Relaxed structures: BiSbTe3

Hydrostatic pressure was applied to BiSbTe3. The atoms and the lattice relaxed at each pressure.

BiSbTe3 (R3m), at 1.5 GPa, relaxed in PBE+D3(BJ) (Quantum ESPRESSO):
{"group": "R3m", "cell": {"a": 4.288, "c": 29.522}, "sites": [["Bi", "3a", 0, 0, 0.6], ["Sb", "3a", 0, 0, 0.4005], ["Te", "3a", 0, 0, 0.0021], ["Te", "3a", 0, 0, 0.2064], ["Te", "3a", 0, 0, 0.791]]}

BiSbTe3 (R3m), at 3 GPa, relaxed in PBE+D3(BJ) (Quantum ESPRESSO):
{"group": "R3m", "cell": {"a": 4.248, "c": 29.264}, "sites": [["Bi", "3a", 0, 0, 0.5998], ["Sb", "3a", 0, 0, 0.4008], ["Te", "3a", 0, 0, 0.0021], ["Te", "3a", 0, 0, 0.2055], ["Te", "3a", 0, 0, 0.7918]]}

BiSbTe3 (R3m), at 4.5 GPa, relaxed in PBE+D3(BJ) (Quantum ESPRESSO):
{"group": "R3m", "cell": {"a": 4.211, "c": 29.076}, "sites": [["Bi", "3a", 0, 0, 0.5997], ["Sb", "3a", 0, 0, 0.401], ["Te", "3a", 0, 0, 0.0022], ["Te", "3a", 0, 0, 0.2047], ["Te", "3a", 0, 0, 0.7924]]}
